Relaxed structures: Si2CGe

Films of Si2CGe with (100) faces were cut to different thicknesses. Each has the bulk's composition, and bare surfaces. Indices refer to the conventional cell of the ordered crystal (Pmn21). The in-plane lattice was held at the bulk's, and all atoms relaxed.

The (100) surface of Si2CGe (Pmn21), 5.1 Å film, relaxed in PBEsol (GPAW):
12
Lattice="7.1767 0 0 0 4.8755 0 0 0 16.3801" pbc="T T F"
Ge 4.526 0.157 5.849
C 0.701 4.661 6.703
Si 6.339 3.688 6.823
Si 2.446 4.132 6.841
Si 0.666 0.942 8.19
Si 4.942 1.041 8.19
Ge 2.785 2.151 8.19
C 6.416 2.28 8.19
Si 2.446 4.132 9.539
Si 6.339 3.688 9.557
C 0.701 4.661 9.677
Ge 4.526 0.157 10.531

The (100) surface of Si2CGe (Pmn21), 6.8 Å film, relaxed in PBEsol (GPAW):
16
Lattice="7.1767 0 0 0 4.8755 0 0 0 18.0702" pbc="T T F"
Ge 4.571 0.195 5.936
Si 2.398 4.159 6.769
C 0.664 4.675 6.754
Si 6.335 3.678 6.932
Ge 2.698 2.205 7.988
Si 0.659 0.988 8.153
Si 4.876 1.259 8.174
C 6.452 2.344 8.258
C 0.725 4.782 9.812
Si 6.517 3.426 9.917
Si 2.3 3.697 9.896
Ge 4.479 4.643 10.082
Si 0.841 1.24 11.139
Si 4.779 1.721 11.301
C 6.512 2.237 11.316
Ge 2.606 2.633 12.134
